Relaxed structures: Ta5Mn4Ni

Hydrostatic pressure was applied to Ta5Mn4Ni. The atoms and the lattice relaxed at each pressure.

Ta5Mn4Ni (P4/mmm), at 4 GPa, relaxed in r2SCAN (VASP):
{"group": "P4/mmm", "cell": {"a": 3.037, "c": 15.15}, "sites": [["Mn", "2h", 0.5, 0.5, 0.0999], ["Mn", "2h", 0.5, 0.5, 0.3005], ["Ni", "1d", 0.5, 0.5, 0.5], ["Ta", "1a", 0, 0, 0], ["Ta", "2g", 0, 0, 0.1997], ["Ta", "2g", 0, 0, 0.3984]]}

Ta5Mn4Ni (P4/mmm), at 4 GPa, relaxed in PBEsol (VASP):
{"group": "P4/mmm", "cell": {"a": 3.012, "c": 15.091}, "sites": [["Mn", "2h", 0.5, 0.5, 0.0995], ["Mn", "2h", 0.5, 0.5, 0.2995], ["Ni", "1d", 0.5, 0.5, 0.5], ["Ta", "1a", 0, 0, 0], ["Ta", "2g", 0, 0, 0.1994], ["Ta", "2g", 0, 0, 0.398]]}

Ta5Mn4Ni (P4/mmm), at 8 GPa, relaxed in r2SCAN (VASP):
{"group": "P4/mmm", "cell": {"a": 3.022, "c": 15.068}, "sites": [["Mn", "2h", 0.5, 0.5, 0.0999], ["Mn", "2h", 0.5, 0.5, 0.3007], ["Ni", "1d", 0.5, 0.5, 0.5], ["Ta", "1a", 0, 0, 0], ["Ta", "2g", 0, 0, 0.1998], ["Ta", "2g", 0, 0, 0.3986]]}

Ta5Mn4Ni (P4/mmm), at 8 GPa, relaxed in PBEsol (VASP):
{"group": "P4/mmm", "cell": {"a": 2.998, "c": 15.013}, "sites": [["Mn", "2h", 0.5, 0.5, 0.0995], ["Mn", "2h", 0.5, 0.5, 0.2996], ["Ni", "1d", 0.5, 0.5, 0.5], ["Ta", "1a", 0, 0, 0], ["Ta", "2g", 0, 0, 0.1995], ["Ta", "2g", 0, 0, 0.3982]]}

Ta5Mn4Ni (P4/mmm), at 12 GPa, relaxed in r2SCAN (VASP):
{"group": "P4/mmm", "cell": {"a": 3.009, "c": 14.991}, "sites": [["Mn", "2h", 0.5, 0.5, 0.0999], ["Mn", "2h", 0.5, 0.5, 0.3008], ["Ni", "1d", 0.5, 0.5, 0.5], ["Ta", "1a", 0, 0, 0], ["Ta", "2g", 0, 0, 0.2], ["Ta", "2g", 0, 0, 0.3988]]}

Ta5Mn4Ni (P4/mmm), at 12 GPa, relaxed in PBEsol (VASP):
{"group": "P4/mmm", "cell": {"a": 2.985, "c": 14.939}, "sites": [["Mn", "2h", 0.5, 0.5, 0.0996], ["Mn", "2h", 0.5, 0.5, 0.2996], ["Ni", "1d", 0.5, 0.5, 0.5], ["Ta", "1a", 0, 0, 0], ["Ta", "2g", 0, 0, 0.1996], ["Ta", "2g", 0, 0, 0.3983]]}

Ta5Mn4Ni (P4/mmm), at 16 GPa, relaxed in r2SCAN (VASP):
{"group": "P4/mmm", "cell": {"a": 2.996, "c": 14.92}, "sites": [["Mn", "2h", 0.5, 0.5, 0.1], ["Mn", "2h", 0.5, 0.5, 0.3009], ["Ni", "1d", 0.5, 0.5, 0.5], ["Ta", "1a", 0, 0, 0], ["Ta", "2g", 0, 0, 0.2001], ["Ta", "2g", 0, 0, 0.399]]}

Ta5Mn4Ni (P4/mmm), at 16 GPa, relaxed in PBEsol (VASP):
{"group": "P4/mmm", "cell": {"a": 2.973, "c": 14.869}, "sites": [["Mn", "2h", 0.5, 0.5, 0.0996], ["Mn", "2h", 0.5, 0.5, 0.2997], ["Ni", "1d", 0.5, 0.5, 0.5], ["Ta", "1a", 0, 0, 0], ["Ta", "2g", 0, 0, 0.1997], ["Ta", "2g", 0, 0, 0.3984]]}
